Crystal record: Ba2Zr2Ni3O8 (I4/mmm)

Ba2Zr2Ni3O8 was built from Sr2Zr2Ni3O8 (I4/mmm; itself made from La4Ni3O8 by substitution) by replacing Sr by Ba.

How was it computed?
PBEsol: plane-wave DFT (VASP), gave the structure
MACE-MPA-0: machine-learned potential, relaxed for itself

Computing times, on virtual CPUs of a shared server
Method | k-points | One run
PBEsol (VASP) | 8×8×8 | 5.4 min on 16 CPUs
MACE-MPA-0 | n/a | under 1 s on 1 CPU
One run is the wall time to compute the 15-atom cell from scratch, at fixed geometry with those k-points, plus any analysis of its bands, orbitals and charges, which differs between methods.

A machine-learned potential finds that this structure, once disturbed, distorts and gains at least 101 meV per atom. The density of states is a broadened average over interpolated bands, and can be 20% or more from the value at the Fermi level itself. PBEsol often misses the gap of magnetic compounds like this one. The spins were started parallel, and another order may lie lower.

Where are the atoms?
data_Ba2Zr2Ni3O8
_symmetry_space_group_name_H-M 'I4/mmm'
_symmetry_Int_Tables_number 139
_cell_length_a 3.822
_cell_length_b 3.822
_cell_length_c 27.879
_cell_angle_alpha 90
_cell_angle_beta 90
_cell_angle_gamma 90
loop_
_atom_site_label
_atom_site_fract_x
_atom_site_fract_y
_atom_site_fract_z
O1 0 0.5 0.0976
O2 0 0.5 0.25
O3 0 0.5 0
Ni1 0 0 0.0928
Ni2 0 0 0
Ba1 0 0 0.3046
Zr1 0 0 0.4416

What does the calculation predict?
Method | Formation energy (eV/atom) | Spin moment per atom (μB) | Volume per atom (Å³) | Density of states within 0.4 eV of E_F (states/eV per atom)
PBEsol | −1.933 | 0.02 | 13.57 | 0.50
MACE-MPA-0 | n/a | n/a | 14.46 | n/a

It has no band gap in PBEsol, and the states at the Fermi level are mainly O p and Ni d. Local-orbital PBE in the program CP2K has no result, as it didn't converge within the allowed steps.

What is known of its stability?
At 0 K, MACE-MPA-0 finds it unstable, with imaginary vibration at the zone centre (down to 163i cm⁻¹).